Relaxed structures: BaGa2H2

In BaGa2H2, every Ba atom was replaced by Sr or Pb. Each began in the structure of BaGa2H2, and the atoms and the lattice relaxed within its symmetry.

BaGa2H2 (P-3m1), relaxed in PBE (GPAW):
{"group": "P-3m1", "cell": {"a": 4.572, "c": 4.966}, "sites": [["Ba", "1a", 0, 0, 0], ["Ga", "2d", "1/3", "2/3", 0.4722], ["H", "2d", "1/3", "2/3", 0.1219]]}

BaGa2H2 (P-3m1), relaxed in SCAN (GPAW):
{"group": "P-3m1", "cell": {"a": 4.516, "c": 4.984}, "sites": [["Ba", "1a", 0, 0, 0], ["Ga", "2d", "1/3", "2/3", 0.4723], ["H", "2d", "1/3", "2/3", 0.1301]]}

SrGa2H2 (P-3m1), relaxed in PBEsol (VASP):
{"group": "P-3m1", "cell": {"a": 4.354, "c": 4.581}, "sites": [["Ga", "2d", "1/3", "2/3", 0.4656], ["H", "2d", "1/3", "2/3", 0.0962], ["Sr", "1a", 0, 0, 0]]}

PbGa2H2 (P-3m1), unstable to distortion according to a learned potential, relaxed in PBE (GPAW):
{"group": "P-3m1", "cell": {"a": 4.453, "c": 4.69}, "sites": [["Ga", "2d", "1/3", "2/3", 0.4582], ["H", "2d", "1/3", "2/3", 0.0858], ["Pb", "1a", 0, 0, 0]]}

PbGa2H2 (P-3m1), unstable to distortion according to a learned potential, relaxed in SCAN (GPAW):
{"group": "P-3m1", "cell": {"a": 4.365, "c": 4.745}, "sites": [["Ga", "2d", "1/3", "2/3", 0.4558], ["H", "2d", "1/3", "2/3", 0.0951], ["Pb", "1a", 0, 0, 0]]}

SrGa2H2 (P-3m1), held on the lattice of BaGa2H2, relaxed in PBEsol (VASP):
{"group": "P-3m1", "cell": {"a": 4.483, "c": 4.778}, "sites": [["Ga", "2d", "1/3", "2/3", 0.4658], ["H", "2d", "1/3", "2/3", 0.1088], ["Sr", "1a", 0, 0, 0]]}
